Crystal record: CoTiN2 (P3m1)

This crystal was built from ZnTiN2 (P3m1) by replacing Zn by Co.

How was it computed?
We optimised the atoms and lattice with plane-wave r2SCAN in our DFT code, keeping the symmetry. We then ran the hybrid HSE06 (our DFT code) and RPA@r2SCAN (VASP) on the result. For comparison we relaxed it with PBEsol (our DFT code).

Computing times, on virtual CPUs of a shared AMD EPYC server
Method | k-points | One run
r2SCAN (our DFT code) | 13×13×7 | 32 s on 1 CPU
r2SCAN (VASP) | 13×13×7 | not given
PBEsol (our DFT code) | 13×13×7 | 24 s on 1 CPU
r2SCAN+rVV10 (VASP) | 13×13×7 | not given
TASK (VASP) | 13×13×7 | not given
HSE06 (our DFT code) | 12×12×7 | 45 s on 4 CPUs
RPA@r2SCAN (VASP) | n/a | not given
PBEsol+DMFT (w2dynamics) | 24×24×12 | not given
One run is the wall time to compute the 4-atom cell from scratch, at fixed geometry with those k-points, plus any analysis of its bands, orbitals and charges, which differs between methods. The RPA's time for a cell covers about twenty starts of its program, on the primitive cell and several k-meshes, which count as one run. DMFT's k-points and times are for primitive cells, which can have fewer atoms, and one run covers its bands and all the iterations of its loop.

The properties listed below are for a state with no moment on Co. The RPA's numerical error is about 5 meV per atom in a crystal with a clear gap and 15 in one without, or at times three times that, so it doesn't resolve smaller differences. Its formation energies count from magnetic elements whose own energies can be 0.1 to 0.2 eV per atom off. HSE06 tends to make a metal's bands too wide and its moments too large, so a GGA is often nearer to measurement. The density of states is a broadened average over interpolated bands, and can be 20% or more from the value at the Fermi level itself. A review of the runs doubts the band gap, formation energy and density of states from HSE06 (our DFT code), as a missing or small moment may come from starting with too little spin, or none.

Where are the atoms?
The crystal is trigonal (P3m1). Its primitive cell in POSCAR format:
CoTiN2
1.0
2.9861 0 0
-1.493 2.586 0
0 0 5.0335
N Ti Co
2 1 1
Direct
0 0 0.6403
0.6667 0.3333 0.1709
0.3333 0.6667 0.4532
0 0 0.0219

What does the calculation predict?
Formation energy (eV/atom): r2SCAN gives −0.795, PBEsol gives −0.840, RPA@r2SCAN gives −0.616
Volume per atom (Å³): r2SCAN gives 9.72, PBEsol gives 9.54
Bulk modulus (GPa): PBEsol gives 264
Density of states at E_F (states/eV per atom): r2SCAN gives 0.44, HSE06 gives 0.21, PBEsol gives 0.51
Shear modulus (GPa): PBEsol gives 100
Debye temperature from elasticity (K): PBEsol gives 649

It has no band gap in r2SCAN, and the states at the Fermi level are mainly Co d. It has none in HSE06 either. The machine-learned potential PET-OMat-S disagrees on the shear modulus, giving 60 GPa. Dynamical mean-field theory (PBEsol+DMFT in w2dynamics; U = 8.1 eV and J = 0.88 eV on Co d; U = 4.6 eV and J = 0.57 eV on Ti d; a static U of 6 eV on N p) describes the paramagnet at 600 K. Such results depend on U and J, and some true Mott insulators stay metals. The paramagnet is a Fermi liquid. It has a mass enhancement of 1.8 and no large unscreened d moment.

What is known of its stability?
At 0 K, PBEsol finds no imaginary vibration at the zone centre.